Crystal record: SbGaSSe2 (R3m)

SbGaSSe2 was derived from InGaSSe2 (Cm; itself made from In2Se3 by substitution) by replacing In by Sb.

Method
The geometry is from HSE06+D3 (VASP, 450 eV cutoff) under symmetry constraints. Values from r2SCAN+D3(BJ) (our DFT code) and the machine-learned potential PET-OMat-S+D3(BJ) follow a separate relaxation.

Computing times, on virtual CPUs of a shared AMD EPYC server
Method | k-points | One run
HSE06+D3 (VASP) | 3×3×3 | not given
r2SCAN+D3(BJ) (our DFT code) | 7×7×7 | 62 s on 1 CPU
r2SCAN (our DFT code) | 7×7×7 | 33 s on 1 CPU
OFR2 (VASP) | 7×7×7 | not given
B3PW91 (VASP) | 4×4×4 | not given
PET-OMat-S+D3(BJ) | n/a | under 1 s on 1 CPU
One run is the wall time to compute the 5-atom cell from scratch, at fixed geometry with those k-points, plus any analysis of its bands, orbitals and charges, which differs between methods. Semilocal runs correct the energies, forces and stresses of HSE06+D3 (VASP) for a coarse k-mesh, and a single run's time leaves them out.

Spin-orbit coupling is left out of the properties listed below, though the crystal holds Sb. The formation energy's elemental references include the S8 molecule. HSE06+D3 (VASP): In tests on layered crystals, this functional mostly had a layer's own lattice within 1%, but put the layers 2 to 3% too far apart. The HSE06+D3 k-mesh is coarse, which can put its gap about 0.1 eV off.

Structure
data_SbGaSSe2
_symmetry_space_group_name_H-M 'R3m'
_symmetry_Int_Tables_number 160
_cell_length_a 3.911
_cell_length_b 3.911
_cell_length_c 29.316
_cell_angle_alpha 90
_cell_angle_beta 90
_cell_angle_gamma 120
loop_
_atom_site_label
_atom_site_fract_x
_atom_site_fract_y
_atom_site_fract_z
S1 0 0 0.27
Ga1 0 0 0.195
Se1 0 0 0.826
Se2 0 0 0.0482
Sb1 0 0 0.6609

Properties
Property | HSE06+D3 | r2SCAN+D3(BJ) | PET-OMat-S+D3(BJ)
Band gap (eV) | 1.24 | 0.87 | n/a
Formation energy (eV/atom) | n/a | −0.483 | −0.424
Volume per atom (Å³) | 25.88 | 25.64 | 25.36
Bulk modulus (GPa) | n/a | n/a | 34
Harmonic-mean electron mass (m_e) | n/a | 0.216 | n/a

In HSE06+D3 the gap is indirect. All-electron LDA in the program Elk disagrees on the band gap, giving 0.49 eV. The hybrid B3PW91 in the program VASP disagrees on the band gap, giving 1.59 eV. The cohesive energies that follow leave out zero-point motion and spin-orbit coupling. Auxiliary-field quantum Monte Carlo (AFQMC, in our DFT code with VASP) gives a cohesive energy of 3.25 ± 0.10 eV/atom at the HSE06+D3 geometry, while PBEsol gives 3.50, r2SCAN gives 3.13, Hartree-Fock gives 1.29 and the RPA on Hartree-Fock's orbitals gives 2.77.

Stability
At 0 K, HSE06+D3 finds no imaginary vibration at the zone centre.